Computed properties of WMoSe6 (Pmma)

WMoSe6 was modelled from WMoO6 (Pmma; itself made from WO3 by substitution) by replacing O by Se.

VASP relaxed the cell in PBE, with PBE PAW potentials (Se, Mo_sv, W_sv), a 520 eV cutoff, Gaussian smearing of 0.1 eV. A copy was also relaxed with the machine-learned potential PET-OMAD-S.

Computing times, on virtual CPUs of a shared server
Method | k-points | One run
PBE (VASP) | 4×4×6 | 4.1 min on 12 CPUs
r2SCAN (VASP) | 4×4×6 | 7.4 min on 16 CPUs
PET-OMAD-S | n/a | under 1 s on 1 CPU
One run is the wall time to compute the 16-atom cell from scratch, at fixed geometry with those k-points, plus any analysis of its bands, orbitals and charges, which differs between methods.

The cell's proportions changed by 32% as it relaxed. A machine-learned potential finds that this structure, once disturbed, distorts and gains at least 193 meV per atom.

The crystal is orthorhombic (Pmma). Its primitive cell in POSCAR format:
WMoSe6
1.0
0 0 9.4681
9.4733 0 0
0 6.7404 0
Se Mo W
12 2 2
Direct
0.75 0 0.5708
0.75 0.5 0.4324
0.75 0.2501 0.005
0 0.5 0
0.25 0.2501 0.995
0 0 0
0.25 0.5 0.5676
0.25 0 0.4292
0.25 0.7499 0.995
0.5 0 0
0.75 0.7499 0.005
0.5 0.5 0
0.75 0 0.9054
0.25 0 0.0946
0.75 0.5 0.096
0.25 0.5 0.904

Mo has 5 Se at 2.26 to 2.46 Å; W has 5 Se at 2.27 to 2.45 Å.

Property | PBE | PET-OMAD-S
Formation energy (eV/atom) | 0.104 | n/a
Volume per atom (Å³) | 37.79 | 32.05

It has no band gap in PBE. Local-orbital PBEsol in the program CP2K disagrees on the formation energy, giving 0.251 eV/atom.

At 0 K, PET-OMAD-S finds it unstable, with imaginary vibration at the zone centre (down to 76i cm⁻¹). In PBE it is unstable against its elements.